Relaxed structures: Sn2SSe3

One point defect at a time was put into Sn2SSe3: S vacancy; Se-on-S antisite; Sn vacancy (next to 2 S and 4 Se). The perfect cell has 24 atoms. Its lattice was held, and the atoms relaxed.

Sn2SSe3 (Pmn21), relaxed in r2SCAN+D3(BJ) (VASP):
{"group": "Pmn2_1", "cell": {"a": 3.785, "b": 6.548, "c": 12.364}, "sites": [["S", "2a", 0, 0.7513, 0.1156], ["Se", "2a", 0, 0.0808, 0.3719], ["Se", "2a", 0, 0.4165, 0.8722], ["Se", "2a", 0, 0.7482, 0.6289], ["Sn", "2a", 0, 0.0827, 0.0005], ["Sn", "2a", 0, 0.4134, 0.4996]]}

Sn2SSe3 (Pmn21), relaxed in vdW-DF2 (VASP):
{"group": "Pmn2_1", "cell": {"a": 3.988, "b": 6.895, "c": 12.647}, "sites": [["S", "2a", 0, 0.751, 0.1162], ["Se", "2a", 0, 0.0808, 0.3707], ["Se", "2a", 0, 0.4156, 0.8705], ["Se", "2a", 0, 0.7479, 0.6313], ["Sn", "2a", 0, 0.0819, 0.0009], ["Sn", "2a", 0, 0.4134, 0.4991]]}

A neutral S vacancy in Sn2SSe3 (Pmn21), 24-atom cell, relaxed in r2SCAN+D3(BJ) (VASP):
23
Lattice="-3.7854 6.5478 0 -3.7854 -6.5478 0 3.7854 0 12.3644" pbc="T T T"
Sn -3.785 -6.032 0.034
Sn -3.785 0.292 0.565
S -3.785 4.863 1.382
Se -5.832 1.925 1.638
Se -1.739 1.925 1.638
Se -1.895 -2.65 4.578
Se -3.785 0.59 4.567
Se 0 0.584 4.581
Se -1.89 3.898 4.578
Sn -3.785 2.774 6.149
Sn 0 2.773 6.148
Sn -1.894 -0.486 6.176
Sn -1.892 6.062 6.176
S -1.887 -4.862 7.581
S -1.899 1.686 7.581
Se -3.785 -1.601 7.766
Se 0 -1.595 7.764
Se 0 -3.86 10.71
Se 0 2.28 10.791
Se -1.882 -0.607 10.855
Se 1.882 -0.607 10.855
Sn -2.061 -2.858 12.114
Sn -1.724 3.689 12.114

A neutral S vacancy in Sn2SSe3 (Pmn21), 24-atom cell, relaxed in rev-vdW-DF2 (VASP):
23
Lattice="-3.8192 6.6046 0 -3.8192 -6.6046 0 3.8192 0 12.1649" pbc="T T T"
Sn -3.819 -6.087 0.045
Sn -3.819 0.313 0.604
S -3.819 4.897 1.407
Se -5.897 1.957 1.69
Se -1.741 1.957 1.69
Se -1.916 -2.659 4.436
Se -3.819 0.585 4.431
Se -1.903 3.945 4.436
Se 0 0.58 4.45
Sn -3.819 2.798 6.024
Sn 0 2.796 6.029
Sn -1.912 -0.494 6.08
Sn -1.907 6.11 6.08
S -1.9 -4.904 7.491
S -1.919 1.7 7.491
Se -3.819 -1.63 7.696
Se 0 -1.624 7.689
Se 0 -3.902 10.484
Se 0 2.281 10.588
Se -1.882 -0.6 10.652
Se 1.882 -0.6 10.652
Sn -2.075 -2.885 11.918
Sn -1.744 3.72 11.918

A neutral S vacancy in Sn2SSe3 (Pmn21), 24-atom cell, relaxed in vdW-DF2 (VASP):
23
Lattice="-3.9882 6.8948 0 -3.9882 -6.8948 0 3.9882 0 12.6468" pbc="T T T"
Sn -3.988 -6.393 0.029
Sn -3.988 0.408 0.682
S -3.988 5.107 1.409
Se -6.184 2.078 1.718
Se -1.793 2.078 1.718
Se -3.988 0.607 4.646
Se -1.998 -2.782 4.651
Se 0 0.609 4.664
Se -1.991 4.112 4.651
Sn -1.995 -0.517 6.324
Sn -3.988 2.91 6.277
Sn 0 2.915 6.271
Sn -1.993 6.378 6.324
S -1.985 -5.13 7.754
S -2.003 1.765 7.754
Se -3.988 -1.702 7.972
Se 0 -1.697 7.968
Se 0 -4.091 10.903
Se 0 2.417 11.016
Se -1.947 -0.65 11.121
Se 1.947 -0.65 11.121
Sn -2.162 -3.025 12.355
Sn -1.826 3.87 12.355

A neutral Se-on-S antisite in Sn2SSe3 (Pmn21), 24-atom cell, relaxed in r2SCAN+D3(BJ) (VASP):
24
Lattice="-3.7854 6.5478 0 -3.7854 -6.5478 0 3.7854 0 12.3644" pbc="T T T"
S -3.785 4.907 1.406
Se -3.785 -1.636 1.564
Se -5.674 1.641 1.571
Se -1.897 1.641 1.571
Se -1.886 -2.725 4.614
Se -3.785 0.544 4.611
Se 0 0.537 4.603
Se -1.899 3.823 4.614
Sn -1.892 -0.533 6.194
Sn -3.785 2.714 6.199
Sn 0 2.714 6.184
Sn -1.894 6.014 6.194
S -1.897 -4.915 7.623
S -1.888 1.633 7.623
Se -3.785 -1.641 7.78
Se 0 -1.636 7.786
Se 0 -3.826 10.764
Se -1.893 -0.536 10.76
Se 1.893 -0.536 10.76
Se 0 2.721 10.752
Sn -1.905 -2.721 12.336
Sn 1.905 -2.721 12.336
Sn 0 0.548 12.345
Sn 0 -6.014 12.353

A neutral Se-on-S antisite in Sn2SSe3 (Pmn21), 24-atom cell, relaxed in rev-vdW-DF2 (VASP):
24
Lattice="-3.8192 6.6046 0 -3.8192 -6.6046 0 3.8192 0 12.1649" pbc="T T T"
S -3.819 4.949 1.436
Se -3.819 -1.651 1.598
Se -5.724 1.66 1.608
Se -1.914 1.66 1.608
Se -1.9 -2.748 4.48
Se -3.819 0.547 4.481
Se 0 0.536 4.471
Se -1.919 3.857 4.48
Sn -1.909 -0.54 6.091
Sn -3.819 2.736 6.094
Sn 0 2.736 6.072
Sn -1.911 6.065 6.091
S -1.916 -4.958 7.541
S -1.903 1.647 7.541
Se -3.819 -1.66 7.707
Se 0 -1.654 7.715
Se 0 -3.861 10.542
Se -1.911 -0.535 10.54
Se 1.911 -0.535 10.54
Se 0 2.744 10.531
Sn -1.922 -2.742 12.138
Sn 1.922 -2.742 12.138
Sn 0 -6.064 12.163
Sn 0 0.555 12.153

A neutral Se-on-S antisite in Sn2SSe3 (Pmn21), 24-atom cell, relaxed in vdW-DF2 (VASP):
24
Lattice="-3.9882 6.8948 0 -3.9882 -6.8948 0 3.9882 0 12.6468" pbc="T T T"
S -3.988 5.166 1.443
Se -3.988 -1.725 1.624
Se -5.978 1.731 1.634
Se -1.998 1.731 1.634
Se -1.986 -2.865 4.697
Se -3.988 0.572 4.701
Se 0 0.562 4.692
Se -2.002 4.03 4.697
Sn -1.993 -0.558 6.342
Sn -3.988 2.857 6.336
Sn 0 2.856 6.318
Sn -1.995 6.337 6.342
S -2 -5.175 7.806
S -1.989 1.72 7.806
Se -3.988 -1.733 7.989
Se 0 -1.727 7.996
Se 0 -4.032 10.985
Se -1.994 -0.561 10.987
Se 1.994 -0.561 10.987
Se 0 2.861 10.977
Sn 0 -6.335 12.634
Sn -2.009 -2.864 12.611
Sn 2.009 -2.864 12.611
Sn 0 0.577 12.633

A neutral Sn vacancy (next to 2 S and 4 Se) in Sn2SSe3 (Pmn21), 24-atom cell, relaxed in r2SCAN+D3(BJ) (VASP):
23
Lattice="-3.7854 6.5478 0 -3.7854 -6.5478 0 3.7854 0 12.3644" pbc="T T T"
Sn -3.785 -6.009 0.033
S -3.785 -1.608 1.431
S -3.785 4.891 1.446
Se -5.667 1.655 1.596
Se -1.904 1.655 1.596
Se 0 0.514 4.292
Se -3.785 0.831 4.695
Se -2.082 -2.537 5.001
Se -1.703 4.011 5.001
Sn -1.704 -0.146 6.064
Sn 1.704 -0.146 6.064
Sn -3.785 2.835 6.537
Se 0 3.13 6.533
S -1.783 -4.969 7.815
S -2.002 1.579 7.815
Se 0 -1.401 7.863
Se 0 -3.809 10.798
Se -1.921 -0.532 10.789
Se 1.921 -0.532 10.789
Se 0 2.734 10.774
Sn -1.897 -2.701 12.362
Sn 1.897 -2.701 12.362
Sn 0 0.543 12.352

A neutral Sn vacancy (next to 2 S and 4 Se) in Sn2SSe3 (Pmn21), 24-atom cell, relaxed in rev-vdW-DF2 (VASP):
23
Lattice="-3.8192 6.6046 0 -3.8192 -6.6046 0 3.8192 0 12.1649" pbc="T T T"
Sn -5.735 -2.723 0.007
Sn -1.904 -2.723 0.007
Sn -3.819 -6.062 0.053
S -3.819 -1.614 1.459
S -3.819 4.923 1.489
Se -5.711 1.668 1.634
Se -1.927 1.668 1.634
Se 0 0.559 4.184
Se -3.819 0.823 4.568
Se -2.106 -2.581 4.864
Se -1.714 4.024 4.864
Sn -1.729 -0.167 5.962
Sn 1.729 -0.167 5.962
Sn -3.819 2.895 6.381
Se 0 3.066 6.477
S -1.818 -4.96 7.718
S -2.001 1.645 7.718
Se 0 -1.397 7.791
Se 0 -3.841 10.585
Se -1.954 -0.538 10.569
Se 1.954 -0.538 10.569
Se 0 2.759 10.553
Sn 0 0.546 12.147

A neutral Sn vacancy (next to 2 S and 4 Se) in Sn2SSe3 (Pmn21), 24-atom cell, relaxed in vdW-DF2 (VASP):
23
Lattice="-3.9882 6.8948 0 -3.9882 -6.8948 0 3.9882 0 12.6468" pbc="T T T"
Sn -3.988 -6.334 0.032
Sn -5.99 -2.846 0.001
Sn -1.987 -2.846 0.001
S -3.988 -1.688 1.477
S -3.988 5.137 1.497
Se -5.972 1.737 1.662
Se -2.005 1.737 1.662
Se 0 0.52 4.374
Se -3.988 0.93 4.799
Se -2.197 -2.629 5.068
Se -1.791 4.265 5.068
Sn -1.807 -0.145 6.196
Sn 1.807 -0.145 6.196
Se 0 3.372 6.571
Sn -3.988 2.932 6.793
S -1.892 -5.26 8.025
S -2.096 1.634 8.025
Se 0 -1.497 8.081
Se 0 -4.013 11.033
Se -2.03 -0.574 11.016
Se 2.03 -0.574 11.016
Se 0 2.87 10.999
Sn 0 0.559 12.639
